Relaxed structures: In

In pure In, every In atom was replaced by Cu, Sn or Au. Each began in the structure of In, and the atoms and the lattice relaxed within its symmetry.

Sn (I4/mmm), unstable to distortion according to a learned potential, relaxed in PBE+D3 (CP2K):
{"group": "I4/mmm", "cell": {"a": 3.538, "c": 4.447}, "sites": [["Sn", "2a", 0, 0, 0]]}
